Hf2Zr3O10 (I4/mmm)

The starting structure is that of ZrO2 (Fm-3m), with 2/5 of the Zr replaced by Hf in one ordered arrangement.

How was it computed?
The geometry is from PBE (VASP, 520 eV cutoff) under symmetry constraints. Single-point runs followed with r2SCAN (VASP). Values from the machine-learned potential MACE-MPA-0 follow a separate relaxation.

Computing times, on virtual CPUs of a shared server
Method | k-points | One run
PBE (VASP) | 7×7×7 | 4.5 min on 1 CPU
r2SCAN (VASP) | 7×7×7 | 3 min on 8 CPUs
MACE-MPA-0 | n/a | under 1 s on 1 CPU
One run is the wall time to compute the 15-atom cell from scratch, at fixed geometry with those k-points, plus any analysis of its bands, orbitals and charges, which differs between methods.

What does the calculation predict?
Property | Method and value
Band gap (eV) | PBE gives 3.37, r2SCAN gives 3.87
Formation energy (eV/atom) | PBE gives −3.424, MACE-MPA-0 gives −3.534
Volume per atom (Å³) | PBE gives 11.05, MACE-MPA-0 gives 11.22
Bulk modulus (GPa) | MACE-MPA-0 gives 237
Harmonic-mean electron mass (m_e) | PBE gives 0.901
Highest TO phonon at Γ (cm⁻¹) | PBE gives 670, MACE-MPA-0 gives 690

In PBE the gap is indirect; the valence edge is mainly O p; the conduction edge is mainly Zr d.

What is known of its stability?
At 0 K, PBE finds no imaginary vibration at the zone centre, though MACE-MPA-0 finds it unstable, with imaginary vibration in a supercell of 60 atoms (down to 205i cm⁻¹).

Where are the atoms?
Tetragonal, I4/mmm (No. 139), with a = 3.606 Å, c = 25.501 Å
O 8g (0, 1/2, 0.1494), 8g (0, 1/2, 0.0504), 4d (0, 1/2, 1/4)
Zr 4e (0, 0, 0.3002), 2b (0, 0, 1/2)
Hf 4e (0, 0, 0.0999)

Hf has 8 O at 2.20 Å; Zr has 8 O at 2.21 Å.